Tetragonal NiFeS2 from first principles

NiFeS2 was built from MnCoS2 (P-4m2) by replacing Mn by Ni, then replacing Co by Fe.

How was it computed?
Our DFT code relaxed the cell in rVV10, with our DFT code's soft PAW datasets, plane waves to 420 eV, Gaussian smearing of 0.1 eV. That geometry also served for r2SCAN+SOC (VASP). A copy was also relaxed with r2SCAN+rVV10 (our DFT code).

Computing times, on virtual CPUs of a shared AMD EPYC server
Method | k-points | One run
rVV10 (our DFT code) | 8×8×8 | 1.8 min on 1 CPU
r2SCAN+rVV10 (our DFT code) | 8×8×8 | 94 s on 1 CPU
r2SCAN+SOC (VASP) | 8×8×8 | not given
HSE06 (our DFT code) | 7×7×7 | 2.2 min on 12 CPUs
HISS (our DFT code) | 4×4×4 | 2.1 min on 2 CPUs
PBEsol+DMFT (w2dynamics) | 14×14×12 | not given
One run is the wall time to compute the 8-atom cell from scratch, at fixed geometry with those k-points, plus any analysis of its bands, orbitals and charges, which differs between methods. DMFT's k-points and times are for primitive cells, which can have fewer atoms, and one run covers its bands and all the iterations of its loop.

The formation energy's elemental references include the S8 molecule. Bulk NiFeS2 was computed with one antiparallel order, which can lower its symmetry. At its relaxed geometry under rVV10, the parallel order ends about 130 meV per magnetic atom higher, and no other order was tried. The geometry comes from the rVV10 functional, which tends to make lattice constants too large, by up to about 3%.

Where are the atoms?
data_NiFeS2
_symmetry_space_group_name_H-M 'P-4m2'
_symmetry_Int_Tables_number 115
_cell_length_a 3.709
_cell_length_b 3.709
_cell_length_c 4.926
_cell_angle_alpha 90
_cell_angle_beta 90
_cell_angle_gamma 90
loop_
_atom_site_label
_atom_site_fract_x
_atom_site_fract_y
_atom_site_fract_z
S1 0.5 0 0.2535
Ni1 0.5 0.5 0
Fe1 0 0 0

What does the calculation predict?
Property | Method and value
Formation energy (eV/atom) | rVV10 gives −0.485
Spin moment per atom (μB) | rVV10 gives 0.00, r2SCAN+SOC gives 0.20, r2SCAN+rVV10 gives 0.22
Volume per atom (Å³) | rVV10 gives 16.94
Bulk modulus (GPa) | rVV10 gives 40

It has no band gap in rVV10, and the states at the Fermi level are mainly S p, Ni d and Fe d. Dynamical mean-field theory (PBEsol+DMFT in w2dynamics; U = 6.6 eV and J = 0.82 eV on Fe d; U = 8.5 eV and J = 0.93 eV on Ni d; a static U of 3 eV on S p) describes the paramagnet at 600 K. Such results depend on U and J, and some true Mott insulators stay metals. The paramagnet is a metal whose quasiparticles are damped, so its mass enhancement is rough. It has a mass enhancement of 2.4 and unscreened d moments of up to 1.4 μB.

What is known of its stability?
At 0 K, rVV10 finds no imaginary vibration at the zone centre.